Computed properties of Hf3TaSiC (Aem2)

Hf3TaSiC was built from Hf3TaSi2 (Fmm2) by replacing 50% of the Si by Ge in an ordered pattern, then rearranging the Si and Ge atoms into a pattern of space group Aem2, then replacing Ge by C.

Our DFT code relaxed the cell in r2SCAN, with our DFT code's soft PAW datasets, plane waves to 500 eV, Gaussian smearing of 0.1 eV. A copy was also relaxed with the hybrid HSE06 (our DFT code) and the machine-learned potential PET-MAD-S 1.6.

Computing times, on virtual CPUs of a shared AMD EPYC server
Method | k-points | One run
r2SCAN (our DFT code) | 7×7×4 | 4.3 min on 1 CPU
MS2 (GPAW) | 7×7×4 | not given
MS-PBEl (VASP) | 7×7×4 | not given
HSE06 (our DFT code) | 7×7×4 | 2.7 min on 8 CPUs
HISS (our DFT code) | 7×7×4 | 3.1 min on 8 CPUs
PET-MAD-S 1.6 | n/a | under 1 s on 1 CPU
One run is the wall time to compute the 12-atom cell from scratch, at fixed geometry with those k-points, plus any analysis of its bands, orbitals and charges, which differs between methods.

The formation energy's elemental references include diamond-cubic C. HSE06 tends to make a metal's bands too wide and its moments too large, so a GGA is often nearer to measurement. The density of states is a broadened average over interpolated bands, and can be 20% or more from the value at the Fermi level itself.

data_Hf3TaSiC
_symmetry_space_group_name_H-M 'Aem2'
_symmetry_Int_Tables_number 39
_cell_length_a 8.596
_cell_length_b 5.101
_cell_length_c 8.738
_cell_angle_alpha 90
_cell_angle_beta 90
_cell_angle_gamma 90
loop_
_atom_site_label
_atom_site_fract_x
_atom_site_fract_y
_atom_site_fract_z
Si1 0.5 0 0.3465
C1 0 0 0.3464
Hf1 0.2287 0.25 0.7581
Hf2 0.4014 0.25 0.0954
Hf3 0.0795 0.25 0.0901
Ta1 0.2283 0.25 0.4283

At 0 K, PBEsol in our DFT code finds no imaginary vibration at the zone centre.

Property | Method and value
Formation energy (eV/atom) | r2SCAN gives −0.458, HSE06 gives −0.440, PET-MAD-S 1.6 gives −0.464
Volume per atom (Å³) | r2SCAN gives 15.96, HSE06 gives 16.03, PET-MAD-S 1.6 gives 15.99
Bulk modulus (GPa) | r2SCAN gives 180, PET-MAD-S 1.6 gives 160
Density of states within 0.4 eV of E_F (states/eV per atom) | r2SCAN gives 0.39, HSE06 gives 0.32
Shear modulus (GPa) | r2SCAN gives 124, PET-MAD-S 1.6 gives 104

It has no band gap in r2SCAN, and the states at the Fermi level are mainly Hf d and Ta d. It has none in HSE06 or HISS either.